Relaxed structures: La3RhSe2

Films of La3RhSe2 were cut with (001), (100) or (110) faces. Each has the bulk's composition, and bare surfaces. Indices refer to the conventional cell of the ordered crystal (I4/mmm). The in-plane lattice was held at the bulk's, and all atoms relaxed.

The (001) surface of La3RhSe2 (I4/mmm), 8.9 Å film, relaxed in r2SCAN:
6
Lattice="4.3517 0 0 0 4.3517 0 0 0 19.075" pbc="T T F"
Se 2.176 2.176 6.438
La 0 0 6.897
Rh 0 0 9.537
La 2.176 2.176 9.537
La 0 0 12.178
Se 2.176 2.176 12.637

The (001) surface of La3RhSe2 (I4/mmm), 8.9 Å film, relaxed in PBEsol:
6
Lattice="4.263 0 0 0 4.263 0 0 0 19.075" pbc="T T F"
Se 2.131 2.131 6.458
La 0 0 6.887
Rh 0 0 9.537
La 2.131 2.131 9.537
La 0 0 12.188
Se 2.131 2.131 12.617

The (100) surface of La3RhSe2 (I4/mmm), 8.5 Å film, relaxed in r2SCAN:
24
Lattice="17.9014 0 0 0 4.3517 0 0 0 19.3948" pbc="T T F"
Se 5.816 2.176 6.297
Se 12.085 2.176 6.297
La 8.951 2.176 6.414
La 2.633 2.176 6.7
La 15.269 2.176 6.7
Rh 0 2.176 6.801
Rh 8.951 0 8.294
La 6.172 0 8.377
La 11.73 0 8.377
La 0 0 8.801
Se 3.066 0 8.755
Se 14.836 0 8.755
Se 5.885 2.176 10.64
La 8.951 2.176 10.594
Se 12.016 2.176 10.64
La 2.779 2.176 11.017
La 15.122 2.176 11.017
Rh 0 2.176 11.101
Rh 8.951 0 12.594
La 6.318 0 12.695
La 11.583 0 12.695
La 0 0 12.981
Se 3.134 0 13.098
Se 14.767 0 13.098

The (100) surface of La3RhSe2 (I4/mmm), 8.5 Å film, relaxed in PBEsol:
24
Lattice="17.7504 0 0 0 4.263 0 0 0 19.3948" pbc="T T F"
Se 5.779 2.131 6.332
Se 11.971 2.131 6.332
La 8.875 2.131 6.524
La 2.666 2.131 6.747
La 15.084 2.131 6.747
Rh 0 2.131 6.846
La 6.052 0 8.427
Rh 8.875 0 8.371
La 11.698 0 8.427
La 0 0 8.803
Se 3.023 0 8.769
Se 14.727 0 8.769
Se 5.852 2.131 10.625
La 8.875 2.131 10.592
Se 11.898 2.131 10.625
Rh 0 2.131 11.024
La 2.823 2.131 10.968
La 14.927 2.131 10.968
Rh 8.875 0 12.549
La 6.209 0 12.648
La 11.541 0 12.648
La 0 0 12.87
Se 3.096 0 13.063
Se 14.654 0 13.063

The (110) surface of La3RhSe2 (I4/mmm), 12.1 Å film, relaxed in r2SCAN:
24
Lattice="6.1542 0 0 -3.0771 8.9507 0 0 0 22.0437" pbc="T T F"
Se 3.077 3.067 6.284
Se 0 5.884 6.284
La 3.077 0 6.358
La 0 2.668 6.542
La 3.077 6.282 6.542
Rh 0 0 6.709
Rh 3.077 0 9.293
La 3.077 2.725 9.414
La 0 6.225 9.414
Se 0 3.074 9.526
Se 3.077 5.877 9.526
La 0 0 9.623
La 3.077 0 12.421
Se 3.077 3.074 12.518
Se 0 5.877 12.518
La 0 2.725 12.63
La 3.077 6.225 12.63
Rh 0 0 12.751
Rh 3.077 0 15.335
La 3.077 2.668 15.502
La 0 6.282 15.502
La 0 0 15.686
Se 0 3.067 15.76
Se 3.077 5.884 15.76

The (110) surface of La3RhSe2 (I4/mmm), 12.1 Å film, relaxed in PBEsol:
24
Lattice="6.0288 0 0 -3.0144 8.8752 0 0 0 22.0437" pbc="T T F"
Se 3.014 3.032 6.377
Se 0 5.843 6.377
La 3.014 0 6.601
La 0 2.717 6.63
La 3.014 6.158 6.63
Rh 0 0 6.798
Rh 3.014 0 9.426
La 3.014 2.789 9.48
Se 0 3.035 9.544
Se 3.014 5.84 9.544
La 0 6.086 9.48
La 0 0 9.641
La 3.014 0 12.403
Se 3.014 3.035 12.5
Se 0 5.84 12.5
Rh 0 0 12.618
La 0 2.789 12.563
La 3.014 6.086 12.563
Rh 3.014 0 15.246
La 0 0 15.443
La 3.014 2.717 15.414
La 0 6.158 15.414
Se 0 3.032 15.666
Se 3.014 5.843 15.666
